Relaxed structures: Ga6P3As2Sb

One point defect at a time was put into Ga6P3As2Sb: P vacancy (site 3 of 3); Ga vacancy (site 3 of 6); Sb interstitial. The perfect cell has 24 atoms. Its lattice was held, and the atoms relaxed.

A neutral P vacancy (site 3 of 3) in Ga6P3As2Sb (Pmm2), 24-atom cell, relaxed in r2SCAN (VASP):
23
Lattice="-3.9847 3.9847 0 -3.9847 -3.9847 0 3.9847 0 16.8981" pbc="T T T"
Ga -3.988 0.16 0.014
As -3.988 -1.868 1.416
As -3.988 2.167 1.406
Ga -1.992 -1.92 2.859
Ga -2 2.065 2.859
P -5.968 0.047 4.214
P -2.008 0.047 4.214
Ga -0.003 -0.017 5.539
Ga -3.988 -0.004 5.584
P -3.988 -2.059 6.906
P -3.988 1.982 6.931
Ga -2.006 -2.078 8.268
Ga -1.985 1.907 8.268
Sb -2.276 -0.126 9.999
Sb -1.716 3.859 9.999
Ga -0.003 -0.793 10.945
Ga -3.988 -0.662 12.343
P -0.003 -2.193 12.77
Ga -2.028 -1.678 13.906
Ga -1.963 2.307 13.906
As -1.931 0.284 15.396
As 1.924 0.284 15.396
Ga -0.003 -3.791 16.796

A neutral P vacancy (site 3 of 3) in Ga6P3As2Sb (Pmm2), 24-atom cell, relaxed in PBEsol (VASP):
23
Lattice="-3.9781 3.9781 0 -3.9781 -3.9781 0 3.9781 0 16.8438" pbc="T T T"
Ga -3.981 0.149 0.021
As -3.981 -1.878 1.411
As -3.981 2.161 1.403
Ga -1.989 -1.915 2.855
Ga -1.996 2.064 2.855
P -5.956 0.053 4.204
P -2.007 0.053 4.204
Ga -0.003 -0.008 5.517
Ga -3.981 0.005 5.571
P -3.981 -2.043 6.878
P -3.981 1.995 6.909
Ga -2.005 -2.03 8.237
Ga -1.98 1.948 8.237
Sb -2.313 -0.081 9.985
Sb -1.672 3.897 9.985
Ga -0.003 -0.859 10.847
Ga -3.981 -0.707 12.377
P -0.003 -2.235 12.71
Ga -2.013 -1.688 13.852
Ga -1.972 2.291 13.852
As -1.924 0.276 15.341
As 1.918 0.276 15.341
Ga -0.003 -3.799 16.731

A neutral Ga vacancy (site 3 of 6) in Ga6P3As2Sb (Pmm2), 24-atom cell, spin-polarized, relaxed in r2SCAN (VASP):
23
Lattice="-3.9847 3.9847 0 -3.9847 -3.9847 0 3.9847 0 16.8981" pbc="T T T"
Ga -3.985 0 0.115
Ga 0 0 0.101
As -3.985 -1.996 1.516
As -3.985 1.996 1.516
Ga -1.992 -1.992 2.989
Ga -1.992 1.992 2.989
P -5.952 0 4.247
P -2.017 0 4.247
Ga -3.985 0 5.539
P -3.985 -2.014 6.766
P -3.985 2.014 6.766
Ga -1.992 -1.992 8.004
Ga -1.992 1.992 8.004
Sb -1.992 0 9.778
Sb 1.992 0 9.778
Ga -3.985 0 11.478
Ga 0 0 11.484
P 0 -1.995 12.8
P 0 1.995 12.8
Ga -1.992 -1.992 14.147
Ga -1.992 1.992 14.147
As -1.988 0 15.562
As 1.988 0 15.562

A neutral Ga vacancy (site 3 of 6) in Ga6P3As2Sb (Pmm2), 24-atom cell, spin-polarized, relaxed in PBEsol (VASP) (doubtful):
23
Lattice="-3.9781 3.9781 0 -3.9781 -3.9781 0 3.9781 0 16.8438" pbc="T T T"
Ga -3.978 0 0.141
Ga 0 0 0.14
As -3.978 -1.987 1.56
As -3.978 1.987 1.56
Ga -1.989 -1.989 3.053
Ga -1.989 1.989 3.053
P -5.969 0 4.328
P -1.987 0 4.328
Ga -3.978 0 5.582
P -3.978 -2.109 6.637
P -3.978 2.109 6.637
Ga -1.989 -1.989 7.898
Ga -1.989 1.989 7.898
Sb -2.011 0 9.688
Sb 2.011 0 9.688
Ga -3.978 0 11.433
Ga 0 0 11.398
P 0 -1.983 12.743
P 0 1.983 12.743
Ga -1.989 -1.989 14.099
Ga -1.989 1.989 14.099
As -1.989 0 15.527
As 1.989 0 15.527

A neutral Sb interstitial in Ga6P3As2Sb (Pmm2), 24-atom cell, relaxed in r2SCAN (VASP):
25
Lattice="-3.9847 3.9847 0 -3.9847 -3.9847 0 3.9847 0 16.8981" pbc="T T T"
Ga -4.03 0.012 0.03
Ga -0.06 -0.024 0.026
As -4.156 -1.983 1.361
As -4.127 2.004 1.412
Ga -2.196 -1.944 2.729
Ga -2.148 2.105 2.768
P -2.247 0.081 3.95
P -6.224 0.111 4.066
Ga -0.341 0.098 5.274
Ga -4.173 0.257 5.283
P -4.473 -1.784 6.39
P -0.414 -1.835 6.679
Ga -2.384 3.029 7.484
Sb -3.044 -2.511 8.239
Ga -0.38 -2.259 9.247
Sb -1.707 0.224 9.883
Sb -1.712 3.096 10.139
Ga -3.639 -0.195 11.675
Ga 0.199 -0.143 11.659
P 0.022 -2.15 12.901
P 0.141 1.838 12.976
Ga -1.949 1.895 14.148
Ga -1.906 -2.09 14.262
As -2.021 -0.053 15.569
As 1.96 -0.109 15.562

A neutral Sb interstitial in Ga6P3As2Sb (Pmm2), 24-atom cell, relaxed in PBEsol (VASP):
25
Lattice="-3.9781 3.9781 0 -3.9781 -3.9781 0 3.9781 0 16.8438" pbc="T T T"
Ga -4.03 0.022 0.026
Ga -0.06 -0.027 0.024
As -4.163 -1.977 1.355
As -4.134 2.003 1.426
Ga -2.215 -1.937 2.743
Ga -2.149 2.107 2.779
P -2.255 0.087 3.963
P -6.225 0.111 4.08
Ga -0.346 0.087 5.29
Ga -4.18 0.276 5.299
P -4.492 -1.779 6.375
P -0.491 -1.835 6.726
Ga -2.415 3.031 7.457
Sb -3.009 -2.467 8.22
Ga -0.299 -2.318 9.311
Sb -1.659 0.212 9.747
Sb -1.671 3.091 10.083
Ga -3.559 -0.198 11.615
Ga 0.213 -0.134 11.583
P 0.016 -2.145 12.814
P 0.132 1.834 12.909
Ga -1.96 1.897 14.072
Ga -1.903 -2.095 14.193
As -2.023 -0.053 15.497
As 1.952 -0.114 15.503
